Relaxed structures: GaY2N3

In GaY2N3, one N atom in 12 (next to 4 Y) was replaced by C, O or S. All runs used one cell of 24 atoms, in which the atoms and the lattice relaxed.

C substituting for N (next to 4 Y) in GaY2N3 (P3m1), 1 in 12, spin-polarized, relaxed in PBEsol (VASP):
{"group": "P3m1", "cell": {"a": 7.077, "c": 8.765}, "sites": [["C", "1a", 0, 0, 0.4335], ["Ga", "1b", "1/3", "2/3", 0.99], ["Ga", "3d", 0.3382, 0.1691, 0.9945], ["N", "1b", "1/3", "2/3", 0.769], ["N", "1c", "2/3", "1/3", 0.0644], ["N", "3d", 0.0008, 0.5004, 0.4164], ["N", "3d", 0.1676, 0.3352, 0.0586], ["N", "3d", 0.3415, 0.1707, 0.7753], ["Y", "1a", 0, 0, 0.7004], ["Y", "1c", "2/3", "1/3", 0.3227], ["Y", "3d", 0.1683, 0.3365, 0.3193], ["Y", "3d", 0.5001, 0.0002, 0.6759]]}

O substituting for N (next to 4 Y) in GaY2N3 (P3m1), 1 in 12, relaxed in PBEsol (VASP):
{"group": "P3m1", "cell": {"a": 7.146, "c": 8.578}, "sites": [["Ga", "1b", "1/3", "2/3", 0.0002], ["Ga", "3d", 0.3326, 0.1663, 0.9968], ["N", "1b", "1/3", "2/3", 0.7734], ["N", "1c", "2/3", "1/3", 0.059], ["N", "3d", 0.0015, 0.5007, 0.4179], ["N", "3d", 0.1654, 0.3309, 0.0612], ["N", "3d", 0.3301, 0.1651, 0.7697], ["O", "1a", 0, 0, 0.4171], ["Y", "1a", 0, 0, 0.6819], ["Y", "1c", "2/3", "1/3", 0.3208], ["Y", "3d", 0.0009, 0.5005, 0.6839], ["Y", "3d", 0.1685, 0.337, 0.3197]]}

S substituting for N (next to 4 Y) in GaY2N3 (P3m1), 1 in 12, relaxed in PBEsol (VASP):
{"group": "P3m1", "cell": {"a": 7.197, "c": 8.71}, "sites": [["Ga", "1b", "1/3", "2/3", 0.9871], ["Ga", "3d", 0.3566, 0.1783, 0.9956], ["N", "1b", "1/3", "2/3", 0.765], ["N", "1c", "2/3", "1/3", 0.0684], ["N", "3d", 0.003, 0.5015, 0.4054], ["N", "3d", 0.1597, 0.3194, 0.047], ["N", "3d", 0.3548, 0.1774, 0.7733], ["S", "1a", 0, 0, 0.4759], ["Y", "1a", 0, 0, 0.7886], ["Y", "1c", "2/3", "1/3", 0.3247], ["Y", "3d", 0.0009, 0.5004, 0.6711], ["Y", "3d", 0.175, 0.35, 0.3045]]}
